Relaxed structures: MgZn2O3

In MgZn2O3, every Mg atom was replaced by Cu, Cd or Sn. Each began in the structure of MgZn2O3, and the atoms and the lattice relaxed within its symmetry.

MgZn2O3 (I4/mmm), relaxed in PBEsol (VASP):
{"group": "I4/mmm", "cell": {"a": 3.012, "c": 12.739}, "sites": [["Mg", "2a", 0, 0, 0], ["O", "2b", 0, 0, 0.5], ["O", "4e", 0, 0, 0.1656], ["Zn", "4e", 0, 0, 0.3326]]}

CdZn2O3 (I4/mmm), unstable to distortion according to a learned potential, relaxed in PBEsol (VASP):
{"group": "I4/mmm", "cell": {"a": 3.169, "c": 13.161}, "sites": [["Cd", "2a", 0, 0, 0], ["O", "2b", 0, 0, 0.5], ["O", "4e", 0, 0, 0.1748], ["Zn", "4e", 0, 0, 0.3295]]}

SnZn2O3 (I4/mmm), unstable to distortion according to a learned potential, relaxed in PBEsol (VASP):
{"group": "I4/mmm", "cell": {"a": 3.299, "c": 13.444}, "sites": [["O", "2b", 0, 0, 0.5], ["O", "4e", 0, 0, 0.177], ["Sn", "2a", 0, 0, 0], ["Zn", "4e", 0, 0, 0.3255]]}

CdZn2O3 (I4/mmm), held on the lattice of MgZn2O3, relaxed in PBEsol (VASP):
{"group": "I4/mmm", "cell": {"a": 3.012, "c": 12.739}, "sites": [["Cd", "2a", 0, 0, 0], ["O", "2b", 0, 0, 0.5], ["O", "4e", 0, 0, 0.1747], ["Zn", "4e", 0, 0, 0.3312]]}
